Monoclinic SnGe2C3 from first principles

This crystal was derived from SnSi2C3 (Imm2; itself made from SiC by substitution) by replacing Si by Ge, then rearranging the Ge and Sn atoms into a pattern of space group P1.

Our DFT code relaxed the cell in PBEsol, with our DFT code's soft PAW datasets, plane waves to 420 eV, Gaussian smearing of 0.02 eV. That geometry also served for the hybrid HSE06@PBE (GPAW). A copy was also relaxed with the machine-learned potential PET-MAD-S 1.6.

Computing times, on virtual CPUs of a shared Intel Xeon (Granite Rapids) server
Method | k-points | One run
PBEsol (our DFT code) | 5×5×5 | 2.1 min on 1 CPU
HSE06@PBE (GPAW) | 3×3×3 | not given
PET-MAD-S 1.6 | n/a | under 1 s on 1 CPU
One run is the wall time to compute the 12-atom cell from scratch, at fixed geometry with those k-points, plus any analysis of its bands, orbitals and charges, which differs between methods.

The HSE06@PBE k-mesh misses a band edge, which was reached by a step of 0.49 eV along the PBEsol bands. The formation energy's elemental references include diamond-cubic C.

The crystal is monoclinic (Cc). Its primitive cell in extended XYZ format, in Å:
12
Lattice="1.6732 5.012 2.3543 -1.6732 5.012 -2.3543 -3.336 0 4.7012" pbc="T T T"
C 1.57 5.027 2.293
C -1.564 4.893 2.335
C 0.007 3.215 0.074
C -1.661 8.48 2.424
C -1.772 1.655 2.29
C -3.232 6.802 4.686
Ge -3.335 8.392 3.532
Ge -1.667 3.303 1.181
Ge -3.345 1.665 3.52
Ge -0.004 5.018 3.524
Sn -1.671 6.711 1.175
Sn -3.339 4.983 3.526

Band gap (eV): PBEsol gives 1.34, HSE06@PBE gives 2.21
Formation energy (eV/atom): PBEsol gives 0.526, PET-MAD-S 1.6 gives 0.510
Volume per atom (Å³): PBEsol gives 13.13, PET-MAD-S 1.6 gives 13.24
Bulk modulus (GPa): PBEsol gives 166, PET-MAD-S 1.6 gives 163

In PBEsol the gap is indirect; the valence edge is mainly C p.

At 0 K, PBEsol finds no imaginary vibration at the zone centre. In PBEsol it is unstable against its elements.